Relaxed structures: ZnGeO3

In ZnGeO3, one Zn atom in 8 was replaced by Cu, Au or Bi. All runs used one cell of 40 atoms, in which the atoms and the lattice relaxed.

ZnGeO3 (R3c), relaxed in HISS:
{"group": "R3c", "cell": {"a": 4.978, "c": 12.964}, "sites": [["Ge", "6a", 0, 0, 0.2769], ["O", "18b", 0.0104, 0.3888, 0.0365], ["Zn", "6a", 0, 0, 0.0015]]}

Cu substituting for Zn in ZnGeO3 (R3c), 1 in 8, spin-polarized, relaxed in r2SCAN:
{"group": "R3", "cell": {"a": 10.029, "c": 13.065}, "sites": [["Cu", "3a", 0, 0, 0.0104], ["Ge", "3a", 0, 0, 0.2249], ["Ge", "3a", 0, 0, 0.7236], ["Ge", "9b", 0.1667, 0.8332, 0.0561], ["Ge", "9b", 0.167, 0.3343, 0.5569], ["O", "9b", 0.0054, 0.1937, 0.4628], ["O", "9b", 0.0054, 0.6935, 0.4626], ["O", "9b", 0.0065, 0.8131, 0.9622], ["O", "9b", 0.0067, 0.3128, 0.9623], ["O", "9b", 0.0202, 0.1602, 0.1291], ["O", "9b", 0.0221, 0.8608, 0.6294], ["O", "9b", 0.1722, 0.146, 0.296], ["O", "9b", 0.1735, 0.0278, 0.7951], ["Zn", "3a", 0, 0, 0.5003], ["Zn", "9b", 0.0015, 0.5011, 0.5], ["Zn", "9b", 0.1672, 0.3344, 0.3334]]}

Cu substituting for Zn in ZnGeO3 (R3c), 1 in 8, spin-polarized, relaxed in PBEsol:
{"group": "R3", "cell": {"a": 10.054, "c": 13.1}, "sites": [["Cu", "3a", 0, 0, 0.0112], ["Ge", "3a", 0, 0, 0.2252], ["Ge", "3a", 0, 0, 0.724], ["Ge", "9b", 0.1666, 0.8332, 0.0565], ["Ge", "9b", 0.167, 0.3344, 0.5573], ["O", "9b", 0.0061, 0.193, 0.4624], ["O", "9b", 0.0062, 0.6928, 0.4622], ["O", "9b", 0.0072, 0.8151, 0.9619], ["O", "9b", 0.0075, 0.3144, 0.9618], ["O", "9b", 0.0186, 0.1595, 0.1287], ["O", "9b", 0.0206, 0.8601, 0.629], ["O", "9b", 0.173, 0.1475, 0.2955], ["O", "9b", 0.1743, 0.0271, 0.7947], ["Zn", "3a", 0, 0, 0.501], ["Zn", "9b", 0.0015, 0.5012, 0.5008], ["Zn", "9b", 0.1672, 0.3344, 0.3343]]}

Cu substituting for Zn in ZnGeO3 (R3c), 1 in 8, spin-polarized, relaxed in r2SCAN+D3(BJ)-ATM:
{"group": "R3", "cell": {"a": 10.012, "c": 13.03}, "sites": [["Cu", "3a", 0, 0, 0.0102], ["Ge", "3a", 0, 0, 0.2248], ["Ge", "3a", 0, 0, 0.7236], ["Ge", "9b", 0.1667, 0.8332, 0.0561], ["Ge", "9b", 0.167, 0.3343, 0.5568], ["O", "9b", 0.0054, 0.1937, 0.4629], ["O", "9b", 0.0054, 0.6935, 0.4627], ["O", "9b", 0.0064, 0.8131, 0.9623], ["O", "9b", 0.0066, 0.3127, 0.9624], ["O", "9b", 0.0203, 0.1603, 0.1292], ["O", "9b", 0.0221, 0.8608, 0.6295], ["O", "9b", 0.1722, 0.1459, 0.2961], ["O", "9b", 0.1734, 0.0278, 0.7952], ["Zn", "3a", 0, 0, 0.5], ["Zn", "9b", 0.0015, 0.5011, 0.4997], ["Zn", "9b", 0.1672, 0.3344, 0.3332]]}

Au substituting for Zn in ZnGeO3 (R3c), 1 in 8, spin-polarized, relaxed in r2SCAN:
40
Lattice="-5.0405 2.9291 -4.3527 5.0415 2.9086 -4.3675 0.0183 -5.857 -4.373" pbc="T T T"
Au -0.005 -0.03 -13.039
Zn -2.477 -1.472 -10.87
O 0.619 -1.545 -10.412
O -1.591 0.247 -10.43
O 1.021 1.262 -10.429
Ge 0.007 -0.014 -9.485
Zn -0.006 -2.93 -8.7
Zn 2.525 1.433 -8.72
Zn -2.517 1.466 -8.682
O -0.917 -1.229 -8.256
O -3.504 -0.212 -8.279
O 1.595 3.135 -8.254
O -2.995 -3.036 -8.191
O 1.934 -2.978 -8.243
O 4.046 -1.009 -8.199
O 1.485 -0.183 -8.235
O -0.596 1.39 -8.234
O -1.074 4.085 -8.158
Ge -2.504 -1.451 -7.279
Ge 2.503 -1.453 -7.284
Ge 0.015 2.877 -7.257
Zn 0.003 -0.014 -6.564
Zn -2.495 -4.375 -6.549
Zn 5.015 -0.035 -6.547
O -4.017 1.621 -6.226
O 0.623 -4.424 -6.069
O -1.581 -2.673 -6.064
O 1.012 -1.646 -6.067
O -1.904 -0.068 -6.062
O 0.906 1.68 -6.059
O 3.096 -0.048 -6.024
O -1.504 2.717 -6.016
O 3.498 2.71 -6.045
Ge 0.003 -2.886 -5.098
Ge -2.513 1.425 -5.12
Ge 2.474 1.439 -5.091
O -0.592 -1.444 -3.916
O 1.598 0.247 -3.889
O -0.995 1.261 -3.854
Ge 0.022 -0.008 -2.936

Au substituting for Zn in ZnGeO3 (R3c), 1 in 8, spin-polarized, relaxed in PBEsol:
40
Lattice="-5.0499 2.9341 -4.3625 5.0547 2.9149 -4.3809 0.0191 -5.8721 -4.387" pbc="T T T"
Au 0.002 -0.032 -13.101
Zn -2.477 -1.477 -10.91
O -1.602 0.239 -10.453
O 1.027 1.275 -10.454
O 0.636 -1.558 -10.436
Ge 0.012 -0.018 -9.519
Zn 2.531 1.435 -8.759
Zn -0.006 -2.939 -8.738
Zn -2.517 1.467 -8.719
O 1.926 -2.996 -8.259
O -0.905 -1.24 -8.273
O -3.506 -0.203 -8.302
O 1.494 -0.174 -8.256
O -0.603 1.387 -8.252
O 1.614 3.135 -8.27
O -3.016 -3.052 -8.207
O 4.075 -1.026 -8.213
O -1.073 4.115 -8.17
Ge -2.509 -1.455 -7.305
Ge 2.51 -1.46 -7.311
Ge 0.018 2.884 -7.281
Zn -2.5 -4.387 -6.578
Zn 0.004 -0.014 -6.596
Zn 5.026 -0.038 -6.575
O -4.027 1.609 -6.252
O 0.638 -4.445 -6.08
O -1.595 -2.689 -6.074
O 1.015 -1.637 -6.079
O -1.896 -0.077 -6.073
O 0.899 1.676 -6.069
O 3.508 2.729 -6.053
O 3.116 -0.055 -6.035
O -1.505 2.735 -6.024
Ge 0.005 -2.894 -5.116
Ge -2.52 1.427 -5.139
Ge 2.481 1.441 -5.107
O -0.606 -1.455 -3.921
O 1.616 0.238 -3.894
O -0.997 1.276 -3.857
Ge 0.024 -0.011 -2.95

Au substituting for Zn in ZnGeO3 (R3c), 1 in 8, spin-polarized, relaxed in r2SCAN+D3(BJ)-ATM:
40
Lattice="-5.0326 2.9247 -4.3422 5.0322 2.9043 -4.3553 0.0174 -5.8465 -4.3604" pbc="T T T"
Au -0.008 -0.027 -12.999
Zn -2.475 -1.469 -10.837
O 0.617 -1.541 -10.385
O -1.59 0.248 -10.403
O 1.018 1.261 -10.402
Ge 0.005 -0.013 -9.459
Zn -0.007 -2.924 -8.673
Zn 2.519 1.431 -8.693
Zn -2.515 1.465 -8.655
O -3.499 -0.211 -8.257
O -2.991 -3.03 -8.17
O 1.93 -2.972 -8.223
O -0.917 -1.226 -8.236
O 4.038 -1.007 -8.179
O 1.481 -0.182 -8.214
O -0.596 1.389 -8.213
O 1.59 3.131 -8.234
O -1.073 4.078 -8.14
Ge -2.5 -1.447 -7.259
Ge 2.497 -1.45 -7.262
Ge 0.014 2.873 -7.238
Zn -2.491 -4.367 -6.527
Zn 0.002 -0.013 -6.543
Zn 5.006 -0.034 -6.525
O -4.011 1.62 -6.21
O 0.62 -4.414 -6.053
O 1.009 -1.642 -6.052
O -1.579 -2.667 -6.049
O -1.902 -0.067 -6.048
O 3.09 -0.047 -6.009
O 0.905 1.678 -6.043
O -1.502 2.713 -6.002
O 3.491 2.706 -6.032
Ge 0.002 -2.88 -5.084
Ge -2.51 1.423 -5.106
Ge 2.47 1.437 -5.077
O -0.591 -1.441 -3.907
O 1.594 0.247 -3.878
O -0.994 1.259 -3.846
Ge 0.02 -0.008 -2.926

Au substituting for Zn in ZnGeO3 (R3c), 1 in 8, spin-polarized, relaxed in HISS:
40
Lattice="-4.9979 2.9059 -4.3214 5.0046 2.8869 -4.3418 0.0198 -5.8085 -4.3421" pbc="T T T"
Au 0 -0.027 -12.96
Zn -2.452 -1.456 -10.783
O -1.56 0.252 -10.367
O 1.02 1.242 -10.364
O 0.609 -1.523 -10.347
Ge 0.013 -0.011 -9.414
Zn 0.001 -2.901 -8.628
Zn 2.509 1.425 -8.648
Zn -2.492 1.453 -8.607
O 1.935 -2.946 -8.193
O -0.916 -1.213 -8.205
O 4.012 -0.997 -8.154
O -3.474 -0.219 -8.223
O 1.477 -0.19 -8.184
O -0.577 1.385 -8.183
O 1.58 3.119 -8.203
O -2.977 -3.003 -8.143
O -1.052 4.05 -8.116
Ge -2.48 -1.443 -7.224
Ge 2.489 -1.437 -7.229
Ge 0.016 2.858 -7.205
Zn -2.476 -4.343 -6.491
Zn 0.007 -0.011 -6.504
Zn 4.982 -0.033 -6.497
O -3.981 1.62 -6.174
O 0.609 -4.387 -6.032
O -1.557 -2.648 -6.031
O 1.008 -1.643 -6.032
O -1.895 -0.062 -6.026
O 3.066 -0.041 -5.994
O 0.913 1.676 -6.024
O -1.489 2.686 -5.984
O 3.484 2.681 -5.996
Ge 0.006 -2.863 -5.063
Ge -2.486 1.415 -5.079
Ge 2.461 1.427 -5.054
O -0.577 -1.427 -3.894
O 1.58 0.251 -3.87
O -0.988 1.244 -3.836
Ge 0.026 -0.004 -2.918

Bi substituting for Zn in ZnGeO3 (R3c), 1 in 8, relaxed in r2SCAN:
{"group": "R3", "cell": {"a": 10.216, "c": 13.186}, "sites": [["Bi", "3a", 0, 0, 0.982], ["Ge", "3a", 0, 0, 0.2247], ["Ge", "3a", 0, 0, 0.7248], ["Ge", "9b", 0.0099, 0.5048, 0.2238], ["Ge", "9b", 0.1708, 0.828, 0.0576], ["O", "9b", 0.0044, 0.3135, 0.9633], ["O", "9b", 0.0058, 0.7856, 0.963], ["O", "9b", 0.0072, 0.1908, 0.4627], ["O", "9b", 0.0081, 0.6992, 0.4621], ["O", "9b", 0.0165, 0.8613, 0.6312], ["O", "9b", 0.0225, 0.1624, 0.1256], ["O", "9b", 0.1677, 0.0233, 0.8036], ["O", "9b", 0.1682, 0.1433, 0.2943], ["Zn", "3a", 0, 0, 0.504], ["Zn", "9b", 0.0006, 0.5019, 0.0004], ["Zn", "9b", 0.165, 0.8289, 0.833]]}

Bi substituting for Zn in ZnGeO3 (R3c), 1 in 8, relaxed in PBEsol:
{"group": "R3", "cell": {"a": 10.239, "c": 13.202}, "sites": [["Bi", "3a", 0, 0, 0.9805], ["Ge", "3a", 0, 0, 0.2238], ["Ge", "3a", 0, 0, 0.7254], ["Ge", "9b", 0.01, 0.5045, 0.2242], ["Ge", "9b", 0.1711, 0.8285, 0.0578], ["O", "9b", 0.0048, 0.3153, 0.9635], ["O", "9b", 0.0065, 0.7861, 0.9628], ["O", "9b", 0.008, 0.19, 0.4622], ["O", "9b", 0.0091, 0.699, 0.4615], ["O", "9b", 0.0149, 0.8605, 0.6312], ["O", "9b", 0.0209, 0.1616, 0.1249], ["O", "9b", 0.1674, 0.0221, 0.8049], ["O", "9b", 0.169, 0.1444, 0.2933], ["Zn", "3a", 0, 0, 0.5047], ["Zn", "9b", 0.0014, 0.5029, 0.0008], ["Zn", "9b", 0.1647, 0.8282, 0.8336]]}

Bi substituting for Zn in ZnGeO3 (R3c), 1 in 8, relaxed in r2SCAN+D3(BJ)-ATM:
{"group": "R3", "cell": {"a": 10.199, "c": 13.149}, "sites": [["Bi", "3a", 0, 0, 0.9813], ["Ge", "3a", 0, 0, 0.2244], ["Ge", "3a", 0, 0, 0.7247], ["Ge", "9b", 0.0099, 0.5048, 0.2238], ["Ge", "9b", 0.1708, 0.828, 0.0575], ["O", "9b", 0.0044, 0.3135, 0.9635], ["O", "9b", 0.0056, 0.7854, 0.9632], ["O", "9b", 0.0072, 0.1908, 0.4627], ["O", "9b", 0.0081, 0.6992, 0.4623], ["O", "9b", 0.0165, 0.8613, 0.6313], ["O", "9b", 0.0225, 0.1624, 0.1256], ["O", "9b", 0.1676, 0.0232, 0.8038], ["O", "9b", 0.1682, 0.1432, 0.2943], ["Zn", "3a", 0, 0, 0.5037], ["Zn", "9b", 0.0008, 0.5021, 0.0001], ["Zn", "9b", 0.165, 0.8287, 0.8327]]}
